Relaxed structures from a DFT study of interstitial Ag in HfO2 (Pca21)

They can include metastable forms and reference structures, such as a clean host or a free molecule. Learned potentials proposed many of the starting structures, and made any amorphous part.

A periodic cell (AgHf64O128, charge -2, atomic moments summing to 0.7 μB), relaxed in r2SCAN:
193
Lattice="0 10.0601 10.1175 0 10.0601 -10.1175 -10.4923 10.0601 0" pbc="T T T"
O -1.182 10.19 -8.928
O -3.819 14.885 -8.858
O -9.066 19.941 -8.863
O -6.438 15.269 -8.846
O -1.884 12.869 -8.371
O -7.157 17.955 -8.278
Hf -2.799 11.132 -7.868
Hf -0.153 8.882 -7.586
Hf -5.391 13.878 -7.582
Hf -8.018 16.26 -7.579
O -1.317 10.274 -6.392
O -4.074 14.955 -6.335
O -6.659 15.288 -6.31
O -9.237 19.901 -6.334
O -6.109 12.835 -5.966
O -3.401 17.41 -5.914
O -0.71 7.882 -5.795
O -8.577 17.254 -5.768
O -8.57 22.272 -5.762
O -0.716 12.934 -5.7
O -5.95 17.964 -5.746
Ag -2.929 11.672 -5.373
Hf -2.477 8.854 -5.08
Hf -7.702 13.966 -5.089
Hf -10.329 16.267 -5.056
Hf -7.689 18.945 -5.06
Hf -10.295 21.277 -5.077
Hf -5.068 16.284 -4.972
Hf -2.512 14.097 -4.805
Hf -5.316 11.688 -4.488
O -4.534 13.609 -4.083
O -3.386 15.651 -4.004
O -1.206 5.223 -3.796
O -3.956 9.765 -3.796
O -1.213 10.211 -3.818
O -9.084 14.88 -3.78
O -9.093 19.929 -3.804
O -3.837 19.956 -3.841
O -6.479 20.338 -3.809
O -9.003 24.975 -3.778
O -6.579 10.214 -3.748
O -1.024 15.236 -3.723
O -6.514 15.328 -3.731
O -7.047 12.783 -3.393
O -9.803 17.252 -3.251
O -1.915 18.038 -3.274
O -7.172 22.969 -3.25
O -1.929 7.875 -3.229
O -7.221 17.989 -3.223
O -9.816 22.269 -3.243
O -4.618 17.345 -3.119
O -1.995 13.052 -2.95
Hf -0.173 3.864 -2.531
Hf -2.799 6.194 -2.526
Hf -5.409 8.873 -2.536
Hf -0.182 8.888 -2.527
Hf -8.081 11.167 -2.52
Hf -2.827 11.202 -2.478
Hf -0.127 13.881 -2.457
Hf -8.057 16.284 -2.515
Hf -5.455 18.992 -2.526
Hf -8.057 21.291 -2.536
O -4.812 11.847 -2.419
Hf -5.479 13.895 -2.354
Hf -2.675 16.431 -2.379
O -1.41 5.206 -1.261
O -1.376 10.245 -1.272
O -4.018 14.929 -1.339
O -9.273 19.92 -1.261
O -4.029 19.942 -1.336
O -6.681 20.326 -1.257
O -3.962 9.731 -1.229
O -6.67 10.216 -1.244
O -9.302 14.906 -1.247
O -6.704 15.277 -1.219
O -1.371 15.296 -1.209
O -9.261 24.978 -1.245
O -0.743 17.897 -0.803
O -0.695 2.854 -0.738
O -3.295 7.144 -0.694
O -5.95 7.861 -0.706
O -0.7 7.877 -0.721
O -8.558 12.241 -0.729
O -8.586 17.26 -0.692
O -5.965 17.966 -0.687
O -8.578 22.306 -0.747
O -3.31 22.27 -0.725
O -5.952 22.977 -0.749
O -8.579 27.334 -0.705
O -0.641 12.949 -0.605
O -3.365 17.281 -0.616
O -3.223 12.153 -0.516
O -5.987 12.988 -0.494
Hf -5.041 11.225 -0.084
Hf -5.103 21.277 -0.054
Hf -2.449 3.852 -0.002
Hf -5.055 6.187 -0.005
Hf -7.665 8.872 0.029
Hf -2.441 8.866 0.007
Hf -10.296 11.26 -0.005
Hf -2.42 13.905 0.013
Hf -10.337 16.261 0.03
Hf -5.103 16.28 0.029
Hf -7.698 18.941 0.031
Hf -2.422 18.947 -0.04
Hf -10.299 21.281 0.024
Hf -7.683 23.973 -0.003
Hf -10.305 26.319 0.013
Hf -7.747 13.93 0.08
O -3.892 19.861 1.116
O -3.833 14.903 1.229
O -1.214 5.198 1.291
O -3.832 9.863 1.263
O -1.205 10.247 1.259
O -6.429 10.255 1.259
O -9.109 14.916 1.302
O -6.475 15.289 1.287
O -1.199 15.287 1.284
O -9.062 19.947 1.281
O -6.445 20.318 1.266
O -9.063 24.965 1.271
O -4.512 22.271 1.723
O -7.158 22.963 1.74
O -4.548 7.206 1.762
O -1.904 7.879 1.814
O -9.795 12.233 1.82
O -4.569 12.222 1.836
O -9.79 17.275 1.822
O -7.17 17.934 1.813
O -1.905 17.941 1.787
O -9.779 22.286 1.835
O -9.769 27.324 1.811
O -7.219 12.953 1.901
O -1.921 12.957 1.865
O -4.564 17.228 1.866
Hf -5.383 8.886 2.534
Hf -0.177 8.892 2.543
Hf -8.022 11.22 2.536
Hf -2.822 11.255 2.498
Hf -5.424 13.904 2.524
Hf -0.165 13.911 2.531
Hf -8.044 16.271 2.548
Hf -2.802 16.263 2.526
Hf -0.228 3.835 2.6
Hf -2.822 6.205 2.552
Hf -5.41 18.969 2.583
Hf -7.995 21.306 2.567
O -3.8 19.704 3.598
O -1.43 5.264 3.844
O -4.048 9.931 3.766
O -6.647 10.254 3.789
O -1.426 10.27 3.767
O -9.291 14.886 3.813
O -4.036 14.877 3.771
O -6.662 15.284 3.803
O -1.402 15.284 3.792
O -9.304 19.945 3.801
O -6.704 20.221 3.777
O -9.278 24.967 3.798
O -3.319 12.243 4.347
O -8.575 17.258 4.335
O -8.604 22.319 4.346
O -0.703 7.906 4.363
O -5.942 12.934 4.353
O -0.698 12.937 4.353
O -3.289 17.169 4.406
O -5.933 17.926 4.367
Hf -2.469 8.922 5.012
Hf -2.448 13.926 5.049
Hf -7.689 18.935 5.05
Hf -10.324 21.309 5.041
Hf -5.073 11.248 5.05
Hf -7.695 13.92 5.059
Hf -5.068 16.24 5.065
Hf -10.309 16.26 5.071
O -1.214 10.3 6.299
O -3.825 14.876 6.314
O -6.434 15.258 6.32
O -9.118 19.913 6.315
O -4.54 12.231 6.871
O -1.91 12.931 6.87
O -4.56 17.203 6.916
O -9.773 17.279 6.873
O -7.148 17.921 6.857
O -9.756 22.296 6.88
Hf -0.164 8.917 7.546
Hf -2.79 11.236 7.558
Hf -5.417 13.914 7.579
Hf -8.024 16.27 7.596
O -1.396 10.255 8.818
O -4.03 14.865 8.844
O -6.651 15.277 8.85
O -9.288 19.931 8.85

A periodic cell (AgHf64O128, atomic moments summing to 0.9 μB), relaxed in r2SCAN:
193
Lattice="0 10.0601 10.1175 0 10.0601 -10.1175 -10.4923 10.0601 0" pbc="T T T"
O -3.829 14.901 -8.858
O -6.441 15.273 -8.869
O -1.192 10.252 -8.836
O -9.049 19.919 -8.763
O -1.924 12.933 -8.294
O -7.157 17.899 -8.28
Hf -0.174 8.875 -7.567
Hf -2.794 11.235 -7.577
Hf -5.41 13.916 -7.597
Hf -8.042 16.244 -7.588
O -1.459 10.238 -6.29
O -4.034 14.911 -6.333
O -6.655 15.28 -6.343
O -9.398 19.955 -6.197
O -0.723 7.87 -5.778
O -3.327 12.239 -5.781
O -5.94 12.922 -5.788
O -0.699 12.927 -5.777
O -8.583 17.273 -5.772
O -3.336 17.28 -5.797
O -5.968 17.953 -5.745
O -8.651 22.218 -5.343
Hf -2.475 8.855 -5.052
Hf -5.074 11.23 -5.069
Hf -7.691 13.914 -5.077
Hf -2.45 13.922 -5.065
Hf -10.331 16.251 -5.07
Hf -5.069 16.264 -5.06
Hf -7.708 18.947 -5.027
Hf -10.453 21.316 -4.898
O -1.193 5.196 -3.798
O -3.846 9.867 -3.807
O -6.461 10.257 -3.819
O -9.07 14.903 -3.823
O -3.825 14.909 -3.809
O -6.458 15.291 -3.833
O -1.215 15.278 -3.798
O -3.813 19.923 -3.785
O -6.452 20.313 -3.801
O -9.076 24.937 -3.817
O -1.264 10.199 -3.743
O -9.103 19.905 -3.736
O -4.519 12.228 -3.258
O -7.144 12.925 -3.288
O -1.896 12.888 -3.288
O -9.789 17.271 -3.269
O -1.906 7.861 -3.244
O -4.531 17.267 -3.25
O -7.154 17.979 -3.248
O -1.899 17.953 -3.236
O -7.187 23 -3.171
O -9.88 22.22 -3.055
Hf -8.042 11.238 -2.584
Hf -5.396 13.916 -2.567
Hf -8.054 16.313 -2.603
Hf -0.171 3.822 -2.535
Hf -2.794 6.192 -2.521
Hf -5.443 8.879 -2.539
Hf -0.157 8.882 -2.503
Hf -2.784 11.215 -2.545
Hf -0.162 13.933 -2.507
Hf -2.787 16.268 -2.532
Hf -5.399 18.956 -2.513
Hf -8.046 21.301 -2.515
O -6.61 15.387 -1.352
O -1.414 5.209 -1.267
O -3.997 9.833 -1.282
O -6.668 10.258 -1.302
O -4.013 14.905 -1.282
O -9.313 14.994 -1.338
O -1.395 15.293 -1.273
O -4.011 19.919 -1.258
O -6.647 20.308 -1.274
O -9.264 24.961 -1.274
O -1.396 10.258 -1.249
O -9.266 19.909 -1.232
O -8.691 12.423 -0.942
O -5.962 7.843 -0.78
O -5.912 12.961 -0.789
O -0.713 2.852 -0.704
O -3.306 7.189 -0.707
O -0.687 7.894 -0.719
O -3.267 12.246 -0.744
O -0.682 12.954 -0.676
O -8.552 17.255 -0.726
O -3.312 17.256 -0.711
O -5.919 17.962 -0.704
O -0.686 17.953 -0.709
O -8.539 22.271 -0.674
O -3.301 22.272 -0.689
O -5.923 22.98 -0.702
O -8.563 27.316 -0.721
Hf -7.757 14.175 -0.201
Hf -2.459 3.854 0
Hf -5.07 6.19 -0.024
Hf -7.667 8.845 0.049
Hf -2.414 8.877 0.013
Hf -10.323 11.232 0.033
Hf -4.893 11.217 -0.02
Hf -2.43 13.95 0.004
Hf -10.337 16.289 0
Hf -5.044 16.261 0.008
Hf -7.679 18.942 0.004
Hf -2.437 18.942 0.013
Hf -10.3 21.301 0.001
Hf -5.06 21.292 0.003
Hf -7.672 23.969 -0.004
Hf -10.298 26.326 0.001
Ag -7.31 11.801 0.689
O -6.172 9.955 1.106
O -9.085 14.898 1.207
O -6.48 15.157 1.224
O -1.216 5.236 1.257
O -3.679 9.942 1.259
O -1.133 10.237 1.279
O -3.82 14.916 1.254
O -1.2 15.284 1.259
O -9.04 19.924 1.278
O -3.814 19.927 1.268
O -6.433 20.294 1.258
O -9.07 24.955 1.25
O -4.515 7.213 1.78
O -1.887 7.877 1.81
O -1.927 12.928 1.808
O -9.769 17.252 1.8
O -4.54 17.251 1.809
O -7.144 17.908 1.809
O -1.912 17.95 1.814
O -9.782 22.29 1.821
O -4.538 22.285 1.814
O -7.154 22.981 1.813
O -9.791 27.315 1.818
O -9.82 12.25 1.866
O -4.585 12.237 1.854
Hf -0.196 3.898 2.529
Hf -2.793 6.205 2.52
Hf -0.138 8.877 2.536
Hf -0.165 13.911 2.522
Hf -8.032 16.234 2.534
Hf -2.789 16.253 2.523
Hf -5.411 18.941 2.534
Hf -8.029 21.295 2.524
Hf -5.373 8.838 2.576
Hf -2.744 11.249 2.57
Hf -5.441 13.906 2.642
O -7.366 13.195 2.907
Hf -8.26 11.345 2.956
O -1.417 5.223 3.788
O -4.024 9.875 3.799
O -1.397 10.231 3.8
O -6.69 10.268 3.767
O -9.29 14.924 3.775
O -4.008 14.893 3.785
O -1.408 15.276 3.789
O -6.569 15.433 3.81
O -9.271 19.927 3.796
O -4.046 19.938 3.786
O -6.658 20.314 3.775
O -9.287 24.961 3.78
O -0.699 7.878 4.348
O -0.705 12.909 4.316
O -8.571 17.266 4.325
O -3.333 17.255 4.321
O -8.566 22.288 4.327
O -3.28 12.207 4.377
O -5.92 17.998 4.37
O -5.748 13.039 4.664
Hf -7.625 13.921 5.008
Hf -7.686 18.943 5.047
Hf -10.317 21.289 5.04
Hf -2.429 8.879 5.069
Hf -5.028 11.232 5.119
Hf -2.443 13.921 5.063
Hf -10.305 16.26 5.073
Hf -5.064 16.279 5.068
O -1.191 10.244 6.333
O -3.826 14.9 6.317
O -6.466 15.289 6.319
O -9.078 19.916 6.326
O -7.164 17.941 6.846
O -9.791 22.297 6.793
O -1.913 12.914 6.879
O -9.778 17.253 6.878
O -4.529 17.267 6.876
O -4.52 12.18 6.957
Hf -0.146 8.887 7.607
Hf -2.77 11.225 7.614
Hf -5.429 13.895 7.566
Hf -8.026 16.242 7.575
O -4.038 14.886 8.842
O -6.648 15.264 8.839
O -1.385 10.251 8.876
O -9.266 19.981 8.888

A periodic cell (AgHf64O128, charge +2, atomic moments summing to 0.9 μB), relaxed in r2SCAN:
193
Lattice="0 10.0601 10.1175 0 10.0601 -10.1175 -10.4923 10.0601 0" pbc="T T T"
O -1.198 10.228 -8.824
O -3.825 14.902 -8.847
O -6.443 15.271 -8.85
O -9.012 19.926 -8.772
O -1.917 12.906 -8.317
O -7.131 17.885 -8.285
Hf -0.18 8.855 -7.555
Hf -2.805 11.238 -7.559
Hf -5.416 13.908 -7.577
Hf -8.045 16.22 -7.565
O -1.455 10.234 -6.293
O -4.036 14.906 -6.318
O -6.66 15.272 -6.311
O -9.375 19.971 -6.237
O -0.721 7.869 -5.776
O -3.342 12.233 -5.764
O -5.951 12.914 -5.77
O -0.732 12.914 -5.789
O -8.591 17.276 -5.786
O -3.346 17.278 -5.79
O -5.96 17.938 -5.748
O -8.656 22.33 -5.625
Hf -5.079 11.23 -5.052
Hf -2.46 13.918 -5.051
Hf -10.326 16.253 -5.051
Hf -2.472 8.862 -5.046
Hf -7.692 13.904 -5.043
Hf -5.075 16.247 -5.039
Hf -7.711 18.93 -5.021
Hf -10.42 21.314 -4.956
O -1.199 5.211 -3.787
O -3.848 9.858 -3.795
O -6.473 10.242 -3.802
O -1.241 10.221 -3.762
O -9.076 14.901 -3.789
O -3.839 14.892 -3.789
O -6.457 15.27 -3.788
O -1.221 15.272 -3.787
O -9.089 19.935 -3.765
O -3.833 19.932 -3.788
O -6.457 20.312 -3.812
O -9.085 24.958 -3.787
O -1.898 12.889 -3.276
O -9.777 17.273 -3.26
O -1.908 7.874 -3.24
O -4.531 12.217 -3.225
O -7.146 12.903 -3.248
O -4.536 17.262 -3.241
O -1.915 17.949 -3.232
O -7.157 17.961 -3.245
O -9.818 22.273 -3.172
O -7.165 22.983 -3.243
Hf -8.085 11.21 -2.643
Hf -2.771 11.207 -2.556
Hf -8.049 16.293 -2.551
Hf -0.171 3.856 -2.525
Hf -2.786 6.203 -2.516
Hf -5.426 8.861 -2.529
Hf -0.156 8.885 -2.508
Hf -5.401 13.902 -2.522
Hf -0.171 13.919 -2.501
Hf -2.799 16.26 -2.529
Hf -5.406 18.96 -2.522
Hf -8.039 21.297 -2.51
O -1.406 5.214 -1.26
O -4.009 9.85 -1.266
O -6.764 10.184 -1.322
O -1.399 10.254 -1.25
O -4.018 14.905 -1.262
O -9.28 14.959 -1.27
O -6.63 15.342 -1.287
O -1.401 15.3 -1.261
O -4.037 19.933 -1.259
O -6.651 20.312 -1.273
O -9.276 24.958 -1.262
O -9.272 19.927 -1.247
O -8.683 12.46 -0.859
O -5.962 7.837 -0.753
O -3.229 12.263 -0.759
O -0.721 2.849 -0.727
O -3.317 7.196 -0.715
O -0.683 7.889 -0.721
O -0.677 12.949 -0.69
O -5.899 12.956 -0.672
O -8.558 17.266 -0.712
O -3.311 17.261 -0.716
O -5.931 17.964 -0.709
O -0.693 17.959 -0.697
O -8.552 22.286 -0.701
O -3.331 22.301 -0.723
O -5.942 22.978 -0.714
O -8.593 27.296 -0.746
Hf -2.459 3.858 0.006
Hf -5.056 6.177 0.002
Hf -2.404 8.863 0.016
Hf -10.421 11.227 0.031
Hf -4.783 11.265 0.03
Hf -2.414 13.964 0.015
Hf -7.704 14.159 -0.032
Hf -10.328 16.287 0.018
Hf -5.038 16.295 0.003
Hf -2.459 18.939 0.021
Hf -7.685 18.957 0.006
Hf -10.3 21.301 0.015
Hf -5.067 21.295 0.01
Hf -7.689 23.97 0.009
Hf -10.33 26.311 0.005
Hf -7.68 8.705 0.072
Ag -7.41 11.436 0.312
O -6.167 10.044 1.146
O -1.206 5.216 1.269
O -3.658 9.94 1.279
O -1.131 10.24 1.289
O -9.074 14.935 1.268
O -3.823 14.909 1.273
O -6.45 15.286 1.26
O -1.203 15.287 1.274
O -9.041 19.938 1.274
O -3.816 19.939 1.274
O -6.436 20.31 1.265
O -9.079 24.96 1.266
O -4.506 7.216 1.784
O -1.884 7.868 1.808
O -9.817 12.241 1.828
O -4.498 12.255 1.822
O -1.901 12.925 1.802
O -9.774 17.27 1.815
O -4.525 17.27 1.809
O -7.155 17.949 1.82
O -1.909 17.939 1.825
O -9.771 22.296 1.829
O -4.537 22.293 1.819
O -7.157 22.981 1.821
O -9.761 27.335 1.791
O -7.23 12.92 1.875
Hf -0.196 3.875 2.546
Hf -2.786 6.203 2.537
Hf -0.147 8.883 2.545
Hf -5.399 13.93 2.541
Hf -0.164 13.908 2.536
Hf -2.79 16.262 2.545
Hf -5.413 18.953 2.53
Hf -8.029 21.296 2.539
Hf -5.364 8.828 2.603
Hf -2.72 11.258 2.59
Hf -8.044 16.295 2.562
Hf -8.206 11.289 2.831
O -1.418 5.219 3.801
O -4.04 9.888 3.804
O -6.708 10.217 3.755
O -1.406 10.23 3.823
O -9.283 14.896 3.801
O -4.044 14.889 3.799
O -6.646 15.283 3.789
O -1.415 15.27 3.802
O -9.275 19.927 3.797
O -4.053 19.928 3.802
O -6.655 20.304 3.794
O -9.285 24.955 3.802
O -5.997 12.886 4.307
O -0.725 12.894 4.318
O -3.337 17.248 4.341
O -5.955 17.939 4.333
O -0.709 7.878 4.356
O -3.334 12.242 4.367
O -8.582 17.253 4.351
O -8.572 22.278 4.364
Hf -7.687 18.934 5.047
Hf -10.334 21.283 5.048
Hf -2.446 8.872 5.089
Hf -5.071 11.24 5.072
Hf -2.447 13.92 5.08
Hf -7.677 13.97 5.092
Hf -10.333 16.263 5.08
Hf -5.07 16.266 5.066
O -1.208 10.251 6.348
O -3.83 14.908 6.328
O -6.455 15.273 6.319
O -9.097 19.899 6.311
O -7.158 17.929 6.848
O -9.796 22.298 6.829
O -4.541 12.233 6.865
O -1.912 12.921 6.878
O -9.791 17.259 6.887
O -4.536 17.265 6.866
Hf -0.175 8.885 7.618
Hf -2.799 11.236 7.597
Hf -5.418 13.907 7.605
Hf -8.04 16.248 7.58
O -6.659 15.269 8.849
O -1.445 10.251 8.885
O -4.031 14.895 8.855
O -9.334 20.031 8.873

A periodic cell (AgHf32O64, charge -1), relaxed in r2SCAN:
97
Lattice="10.4923 0 0 5.2462 -10.0601 0 5.2462 0 -10.1175" pbc="T T T"
Hf 15.898 -8.852 -10.092
Hf 18.508 -6.159 -10.115
Hf 10.657 -3.773 -10.063
Hf 8.017 -1.139 -10.055
Hf 13.136 -6.315 -9.996
Hf 15.867 -3.824 -10.049
O 11.548 -7.416 -8.983
O 14.548 -9.881 -8.892
O 19.788 -9.823 -8.884
O 9.287 -4.842 -8.931
O 11.924 -0.144 -8.852
O 17.169 -5.19 -8.788
O 11.949 -5.014 -8.816
O 14.536 -4.833 -8.798
O 6.621 -0.052 -8.839
O 8.645 -7.191 -8.35
O 16.465 -7.862 -8.28
O 5.945 -2.812 -8.267
O 11.196 -2.774 -8.266
O 8.549 -2.16 -8.275
O 13.83 -2.129 -8.311
O 13.825 -7.161 -8.119
Hf 10.416 -6.217 -7.767
Hf 18.233 -8.867 -7.618
Hf 15.588 -6.167 -7.556
Hf 5.069 -1.121 -7.596
Hf 10.287 -1.113 -7.593
Hf 7.744 -3.87 -7.502
Hf 12.993 -3.801 -7.548
Hf 12.72 -8.736 -7.444
O 10.789 -8.211 -6.993
O 14.29 -9.806 -6.362
O 9.3 -4.635 -6.445
O 9.024 -9.937 -6.318
O 11.804 -5.321 -6.318
O 14.383 -4.776 -6.292
O 6.527 -0.364 -6.286
O 11.686 -0.212 -6.345
O 6.485 -5.228 -6.226
O 17.653 -7.966 -5.845
O 4.509 -2.147 -5.759
O 15.074 -7.137 -5.737
O 7.191 -2.89 -5.702
O 12.384 -2.885 -5.737
O 9.8 -2.065 -5.699
O 12.567 -7.997 -5.381
Ag 10.104 -6.621 -5.189
Hf 15.845 -8.92 -5.137
Hf 10.621 -3.813 -5.051
Hf 10.709 -9.071 -5.049
Hf 13.344 -6.159 -5.006
Hf 5.402 -3.79 -5.027
Hf 8.049 -1.157 -5.046
Hf 13.233 -1.179 -5.05
Hf 7.567 -6.422 -4.691
O 9.242 -9.879 -3.804
O 14.511 -9.807 -3.799
O 11.843 -5.193 -3.761
O 14.466 -4.776 -3.778
O 6.637 -0.196 -3.758
O 11.825 -0.153 -3.821
O 9.15 -4.72 -3.722
O 6.51 -5.077 -3.641
O 6.071 -7.663 -3.524
O 13.82 -7.125 -3.168
O 5.905 -2.783 -3.213
O 11.147 -2.822 -3.222
O 3.266 -2.13 -3.213
O 8.522 -2.096 -3.184
O 11.105 -7.924 -3.03
O 8.491 -7.161 -3.01
Hf 7.695 -8.958 -2.547
Hf 12.89 -8.81 -2.526
Hf 5.014 -6.118 -2.468
Hf 12.878 -3.81 -2.499
Hf 5.044 -1.143 -2.478
Hf 10.264 -1.149 -2.528
Hf 10.217 -6.153 -2.414
Hf 7.685 -3.797 -2.445
O 9.042 -9.849 -1.261
O 14.298 -9.837 -1.291
O 3.778 -4.799 -1.28
O 1.187 -0.192 -1.284
O 6.387 -5.182 -1.164
O 11.646 -5.183 -1.207
O 9.007 -4.821 -1.182
O 6.436 -0.161 -1.244
O 7.103 -7.882 -0.976
O 4.468 -7.201 -0.795
O 12.398 -7.864 -0.667
O 1.889 -2.826 -0.679
O 7.135 -2.781 -0.688
O 4.5 -2.123 -0.687
O 9.767 -2.145 -0.704
O 9.715 -7.165 -0.559
Hf 5.427 -8.847 -0.081
Hf 8.032 -1.11 -0.003

A periodic cell (AgHf32O64, charge -2, atomic moments summing to 0.8 μB), relaxed in r2SCAN:
97
Lattice="10.4923 0 0 5.2462 -10.0601 0 5.2462 0 -10.1175" pbc="T T T"
Hf 8.079 -1.194 -10.063
Ag 13.748 -8.267 -9.299
O 9.637 -0.19 -9.077
O 19.871 -9.874 -8.879
O 11.93 -5.201 -8.928
O 17.196 -5.186 -8.949
O 14.5 -4.932 -8.896
O 9.32 -4.829 -8.887
O 12.101 -0.119 -8.865
O 6.713 -0.185 -8.782
O 11.187 -7.817 -8.403
O 11.239 -2.851 -8.367
O 8.595 -7.169 -8.304
O 5.946 -2.881 -8.322
O 8.573 -2.237 -8.285
O 13.855 -2.2 -8.324
O 16.488 -7.89 -8.231
Hf 18.268 -8.862 -7.577
Hf 10.34 -6.16 -7.61
Hf 7.675 -3.909 -7.615
Hf 12.964 -3.891 -7.596
Hf 5.107 -1.185 -7.6
Hf 10.374 -1.227 -7.563
Hf 15.336 -6.34 -7.515
Hf 12.597 -8.734 -7.127
O 13.371 -6.819 -7.037
O 9.098 -9.896 -6.353
O 14.316 -9.87 -6.387
O 6.431 -5.275 -6.411
O 11.646 -5.123 -6.353
O 9.062 -4.843 -6.371
O 14.386 -4.701 -6.303
O 11.73 -0.206 -6.349
O 6.442 -0.333 -6.204
O 9.848 -7.143 -5.764
O 7.184 -2.916 -5.762
O 12.384 -2.826 -5.824
O 4.549 -2.168 -5.78
O 9.77 -2.175 -5.761
O 7.242 -7.952 -5.741
O 15.215 -7.131 -5.529
Hf 15.933 -8.931 -5.074
O 12.553 -8.134 -5.1
Hf 8.03 -6.2 -5.113
Hf 13.341 -6.222 -5.052
Hf 5.424 -3.881 -5.106
Hf 10.652 -3.846 -5.061
Hf 8.036 -1.176 -5.071
Hf 13.308 -1.193 -5.093
Hf 10.633 -8.877 -4.987
O 6.662 -5.234 -3.851
O 9.248 -4.814 -3.857
O 9.237 -9.899 -3.816
O 14.525 -9.879 -3.828
O 11.909 -5.225 -3.845
O 14.542 -4.853 -3.806
O 11.891 -0.232 -3.811
O 6.622 -0.27 -3.744
O 5.935 -7.954 -3.271
O 8.583 -7.194 -3.322
O 5.945 -2.864 -3.269
O 3.332 -2.194 -3.293
O 11.204 -2.869 -3.247
O 8.601 -2.141 -3.244
O 11.115 -7.959 -3.076
O 13.826 -7.134 -3.104
Hf 7.706 -8.887 -2.591
Hf 12.94 -8.879 -2.614
Hf 5.102 -6.251 -2.555
Hf 10.338 -6.185 -2.59
Hf 12.971 -3.872 -2.552
Hf 7.679 -3.804 -2.623
Hf 5.066 -1.163 -2.534
Hf 10.349 -1.161 -2.524
O 6.45 -5.127 -1.357
O 9.149 -4.71 -1.368
O 9.064 -9.86 -1.308
O 14.35 -9.848 -1.309
O 11.742 -5.211 -1.326
O 3.858 -4.832 -1.288
O 1.246 -0.157 -1.251
O 6.495 -0.215 -1.262
O 7.103 -7.722 -0.967
O 9.861 -7.097 -0.83
O 4.53 -2.216 -0.807
O 12.505 -7.889 -0.715
O 4.593 -7.166 -0.697
O 1.943 -2.864 -0.734
O 7.204 -2.85 -0.747
O 9.852 -2.137 -0.708
Hf 8.029 -5.984 -0.207
Hf 5.449 -8.866 -0.018
Hf 10.843 -8.857 0.001
Hf 13.323 -6.175 -0.034
Hf 10.715 -3.874 -0.016
Hf 5.42 -3.829 -0.042
Hf 8.094 -1.167 -0.022

A periodic cell (AgHf32O64, charge +2, atomic moments summing to 0.9 μB), relaxed in r2SCAN:
97
Lattice="10.4923 0 0 5.2462 -10.0601 0 5.2462 0 -10.1175" pbc="T T T"
Hf 10.591 -8.819 -10.078
Hf 13.319 -6.073 -10.079
Hf 13.259 -1.177 -10.104
Hf 8.196 -1.269 -9.82
O 19.788 -9.859 -8.866
O 11.924 -5.174 -8.855
O 17.153 -5.194 -8.879
O 9.296 -4.81 -8.878
O 14.572 -4.799 -8.876
O 6.713 -0.132 -8.942
O 11.942 -0.134 -8.877
O 14.615 -9.899 -8.79
O 16.463 -7.831 -8.373
O 8.613 -7.173 -8.36
O 6.045 -2.778 -8.399
O 11.245 -2.804 -8.36
O 11.2 -7.867 -8.267
O 13.866 -7.177 -8.347
O 13.861 -2.154 -8.321
O 8.674 -2.192 -8.149
Hf 12.964 -8.835 -7.592
Hf 18.208 -8.824 -7.627
Hf 10.344 -6.165 -7.581
Hf 15.59 -6.18 -7.596
Hf 7.689 -3.893 -7.578
Hf 12.956 -3.811 -7.578
Hf 5.11 -1.149 -7.637
Hf 10.429 -1.154 -7.505
O 9.12 -9.809 -6.366
O 6.46 -5.177 -6.352
O 6.479 -0.167 -6.377
O 11.774 -0.102 -6.365
O 14.361 -9.836 -6.327
O 11.719 -5.176 -6.335
O 9.095 -4.806 -6.344
O 14.337 -4.82 -6.348
O 4.547 -2.149 -5.861
O 12.408 -7.884 -5.796
O 7.154 -7.827 -5.843
O 9.786 -7.168 -5.8
O 15.043 -7.187 -5.8
O 7.149 -2.836 -5.81
O 12.387 -2.788 -5.834
O 9.816 -2.109 -5.711
Hf 13.327 -1.105 -5.185
Hf 10.643 -8.866 -5.082
Hf 8.037 -6.163 -5.11
Hf 13.306 -6.213 -5.11
Hf 5.409 -3.823 -5.076
Hf 10.668 -3.811 -5.051
Hf 8.012 -1.126 -5.13
Hf 15.945 -8.848 -5.037
O 11.74 -0.386 -3.958
O 9.258 -9.921 -3.792
O 14.436 -9.77 -3.817
O 11.893 -5.266 -3.838
O 6.647 -5.196 -3.833
O 14.525 -4.868 -3.834
O 9.269 -4.786 -3.825
O 6.627 -0.184 -3.824
O 3.427 -2.36 -3.424
O 6.058 -7.863 -3.267
O 11.165 -7.872 -3.292
O 13.829 -7.176 -3.27
O 8.597 -7.101 -3.339
O 5.953 -2.851 -3.274
O 8.498 -2.149 -3.31
O 11.164 -2.933 -3.173
Hf 12.898 -8.834 -2.555
Hf 5.082 -6.207 -2.564
Hf 10.325 -6.155 -2.59
Hf 12.952 -4.037 -2.577
Hf 7.692 -3.868 -2.563
Hf 10.082 -1.13 -2.596
Hf 5.157 -1.162 -2.55
Ag 2.206 -1.25 -2.269
Hf 7.829 -8.526 -2.23
O 6.213 -9.919 -1.46
O 14.177 -9.886 -1.279
O 6.48 -5.206 -1.295
O 11.709 -5.215 -1.284
O 3.852 -4.849 -1.294
O 9.119 -4.816 -1.288
O 6.388 -0.146 -1.282
O 8.999 -9.899 -1.17
O 9.604 -7.327 -0.936
O 4.502 -7.202 -0.78
O 7.181 -2.846 -0.768
O 12.342 -7.828 -0.748
O 2.004 -2.845 -0.706
O 4.578 -2.173 -0.727
O 9.803 -2.121 -0.744
O 7.093 -7.739 -0.579
Hf 10.662 -8.863 0
Hf 13.292 -6.188 -0.005
Hf 5.445 -3.852 -0.019
Hf 10.68 -3.799 -0.04
